Relaxed structures: Sc5IrPt4

Films of Sc5IrPt4 were cut with (110) or (101) faces. Each has the bulk's composition, and bare surfaces. Indices refer to the conventional cell of the ordered crystal (P4/mmm). On the cubic axes of the simpler crystal in which Ir and Pt aren't told apart, (110) is of the type {110} and (101) is of the type {510}. The in-plane lattice was held at the bulk's, and all atoms relaxed.

Sc5IrPt4 (P4/mmm), relaxed in PBEsol:
{"group": "P4/mmm", "cell": {"a": 3.272, "c": 15.96}, "sites": [["Ir", "1d", 0.5, 0.5, 0.5], ["Pt", "2h", 0.5, 0.5, 0.1007], ["Pt", "2h", 0.5, 0.5, 0.3012], ["Sc", "1a", 0, 0, 0], ["Sc", "2g", 0, 0, 0.2014], ["Sc", "2g", 0, 0, 0.4014]]}

The (110) surface of Sc5IrPt4 (P4/mmm), 9.3 Å film, relaxed in r2SCAN:
40
Lattice="16.1099 0 0 0 4.6575 0 0 0 19.9428" pbc="T T F"
Sc 0 2.329 6.477
Sc 3.263 2.329 6.455
Sc 6.53 2.329 6.457
Sc 9.58 2.329 6.457
Sc 12.847 2.329 6.455
Pt 1.629 0 6.72
Pt 4.855 0 6.686
Ir 8.055 0 6.723
Pt 11.254 0 6.686
Pt 14.481 0 6.72
Sc 0 0 8.83
Sc 3.272 0 8.822
Sc 6.509 0 8.822
Sc 9.601 0 8.822
Sc 12.838 0 8.822
Pt 1.642 2.329 8.775
Pt 4.866 2.329 8.755
Ir 8.055 2.329 8.792
Pt 11.244 2.329 8.755
Pt 14.468 2.329 8.775
Sc 0 2.329 11.113
Sc 3.272 2.329 11.121
Sc 6.509 2.329 11.121
Sc 9.601 2.329 11.121
Sc 12.838 2.329 11.121
Pt 1.642 0 11.168
Pt 4.866 0 11.188
Ir 8.055 0 11.151
Pt 11.244 0 11.188
Pt 14.468 0 11.168
Pt 1.629 2.329 13.223
Ir 8.055 2.329 13.22
Pt 14.481 2.329 13.223
Pt 4.855 2.329 13.257
Pt 11.254 2.329 13.257
Sc 0 0 13.466
Sc 3.263 0 13.488
Sc 6.53 0 13.485
Sc 9.58 0 13.485
Sc 12.847 0 13.488

The (110) surface of Sc5IrPt4 (P4/mmm), 9.3 Å film, relaxed in PBEsol:
40
Lattice="15.9606 0 0 0 4.6273 0 0 0 19.9428" pbc="T T F"
Sc 0 2.314 6.494
Sc 3.233 2.314 6.472
Sc 6.466 2.314 6.478
Sc 9.495 2.314 6.478
Sc 12.727 2.314 6.472
Pt 1.614 0 6.744
Pt 4.812 0 6.709
Ir 7.98 0 6.741
Pt 11.149 0 6.709
Pt 14.346 0 6.744
Sc 0 0 8.845
Sc 3.242 0 8.837
Sc 6.447 0 8.835
Sc 9.513 0 8.835
Sc 12.719 0 8.837
Pt 1.627 2.314 8.774
Pt 4.823 2.314 8.76
Ir 7.98 2.314 8.792
Pt 11.138 2.314 8.76
Pt 14.333 2.314 8.774
Sc 0 2.314 11.098
Sc 3.242 2.314 11.106
Sc 6.447 2.314 11.108
Sc 9.513 2.314 11.108
Sc 12.719 2.314 11.106
Pt 1.627 0 11.169
Pt 4.823 0 11.183
Ir 7.98 0 11.151
Pt 11.138 0 11.183
Pt 14.333 0 11.169
Pt 1.614 2.314 13.199
Pt 4.812 2.314 13.234
Ir 7.98 2.314 13.202
Pt 11.149 2.314 13.234
Pt 14.346 2.314 13.199
Sc 0 0 13.449
Sc 3.233 0 13.471
Sc 6.466 0 13.465
Sc 9.495 0 13.465
Sc 12.727 0 13.471

The (101) surface of Sc5IrPt4 (P4/mmm), 12.8 Å film, relaxed in r2SCAN:
40
Lattice="16.4431 0 0 0 3.2933 0 0 0 25.192" pbc="T T F"
Sc 8.927 0 6.606
Pt 1.306 1.647 6.631
Sc 12.463 0 7.297
Pt 4.572 1.647 7.287
Sc 15.936 0 7.714
Ir 7.455 1.647 7.912
Pt 10.516 1.647 8.187
Sc 2.627 0 8.278
Pt 13.991 1.647 8.902
Sc 5.596 0 9.104
Sc 8.699 0 9.726
Pt 0.678 1.647 9.713
Sc 11.935 0 10.272
Pt 3.65 1.647 10.437
Sc 15.174 0 10.957
Ir 6.824 1.647 11.04
Pt 10.057 1.647 11.549
Sc 1.8 0 11.685
Pt 13.24 1.647 12.075
Sc 4.983 0 12.308
Sc 8.139 0 12.884
Pt 16.325 1.647 13.117
Sc 11.322 0 13.507
Pt 3.064 1.647 13.643
Sc 14.391 0 14.235
Ir 6.298 1.647 14.152
Pt 9.472 1.647 14.755
Sc 1.187 0 14.92
Sc 4.422 0 15.466
Pt 12.444 1.647 15.479
Sc 7.526 0 16.088
Pt 15.574 1.647 16.29
Sc 10.495 0 16.914
Pt 2.606 1.647 17.005
Ir 5.667 1.647 17.28
Sc 13.629 0 17.477
Sc 0.659 0 17.895
Pt 8.55 1.647 17.905
Sc 4.195 0 18.586
Pt 11.816 1.647 18.561

The (101) surface of Sc5IrPt4 (P4/mmm), 12.8 Å film, relaxed in PBEsol:
40
Lattice="16.2925 0 0 0 3.272 0 0 0 25.192" pbc="T T F"
Sc 8.842 0 6.641
Pt 1.317 1.636 6.684
Sc 12.347 0 7.324
Pt 4.538 1.636 7.328
Sc 15.786 0 7.732
Ir 7.383 1.636 7.945
Pt 10.415 1.636 8.232
Sc 2.608 0 8.321
Pt 13.858 1.636 8.947
Sc 5.545 0 9.139
Sc 8.624 0 9.748
Pt 0.663 1.636 9.716
Sc 11.832 0 10.278
Pt 3.615 1.636 10.461
Sc 15.038 0 10.966
Ir 6.765 1.636 11.053
Pt 9.975 1.636 11.564
Sc 1.775 0 11.692
Pt 13.123 1.636 12.091
Sc 4.935 0 12.313
Sc 8.067 0 12.879
Pt 16.172 1.636 13.101
Sc 11.226 0 13.5
Pt 3.027 1.636 13.628
Ir 6.236 1.636 14.139
Sc 14.256 0 14.226
Pt 9.386 1.636 14.731
Sc 1.169 0 14.914
Sc 4.378 0 15.444
Pt 12.339 1.636 15.476
Sc 7.456 0 16.053
Pt 15.437 1.636 16.245
Sc 10.394 0 16.871
Pt 2.587 1.636 16.959
Ir 5.619 1.636 17.247
Sc 13.508 0 17.46
Sc 0.654 0 17.868
Pt 8.464 1.636 17.864
Pt 11.685 1.636 18.508
Sc 4.16 0 18.551
